Relaxed structures: Ta3WCo2

In Ta3WCo2, every W atom was replaced by Nb or Mo. Each began in the structure of Ta3WCo2, and the atoms and the lattice relaxed within its symmetry.

Ta3WCo2 (Fmm2), relaxed in LDA (VASP):
{"group": "Fmm2", "cell": {"a": 4.83, "b": 8.495, "c": 8.435}, "sites": [["Co", "8b", 0.25, 0.25, 0.2494], ["Ta", "4a", 0, 0, 0.8407], ["Ta", "8c", 0, 0.1604, 0.4999], ["W", "4a", 0, 0, 0.1607]]}

Ta3WCo2 (Fmm2), relaxed in MS0 (VASP):
{"group": "Fmm2", "cell": {"a": 4.879, "b": 8.53, "c": 8.447}, "sites": [["Co", "8b", 0.25, 0.25, 0.2494], ["Ta", "4a", 0, 0, 0.8406], ["Ta", "8c", 0, 0.161, 0.4995], ["W", "4a", 0, 0, 0.1616]]}

Ta3NbCo2 (Fmm2), relaxed in PBEsol (our DFT code):
{"group": "Fmm2", "cell": {"a": 4.927, "b": 8.602, "c": 8.53}, "sites": [["Co", "8b", 0.25, 0.25, 0.2501], ["Nb", "4a", 0, 0, 0.1605], ["Ta", "4a", 0, 0, 0.8395], ["Ta", "8c", 0, 0.1609, 0.4999]]}

Ta3NbCo2 (Fmm2), relaxed in LDA (VASP):
{"group": "Fmm2", "cell": {"a": 4.894, "b": 8.555, "c": 8.476}, "sites": [["Co", "8b", 0.25, 0.25, 0.2505], ["Nb", "4a", 0, 0, 0.1599], ["Ta", "4a", 0, 0, 0.8391], ["Ta", "8c", 0, 0.1607, 0.5]]}

Ta3NbCo2 (Fmm2), relaxed in MS0 (VASP):
{"group": "Fmm2", "cell": {"a": 4.956, "b": 8.567, "c": 8.493}, "sites": [["Co", "8b", 0.25, 0.25, 0.2503], ["Nb", "4a", 0, 0, 0.1608], ["Ta", "4a", 0, 0, 0.8389], ["Ta", "8c", 0, 0.1613, 0.4999]]}

Ta3NbCo2 (Fmm2), relaxed in HSE06 (our DFT code):
{"group": "Fmm2", "cell": {"a": 5.015, "b": 8.674, "c": 8.399}, "sites": [["Co", "8b", 0.25, 0.25, 0.25], ["Nb", "4a", 0, 0, 0.1619], ["Ta", "4a", 0, 0, 0.8386], ["Ta", "8c", 0, 0.1613, 0.4998]]}

Ta3MoCo2 (Fmm2), relaxed in HSE06 (our DFT code):
{"group": "Fmm2", "cell": {"a": 4.938, "b": 8.661, "c": 8.323}, "sites": [["Co", "8b", 0.25, 0.25, 0.2495], ["Mo", "4a", 0, 0, 0.1621], ["Ta", "4a", 0, 0, 0.8412], ["Ta", "8c", 0, 0.1613, 0.4989]]}
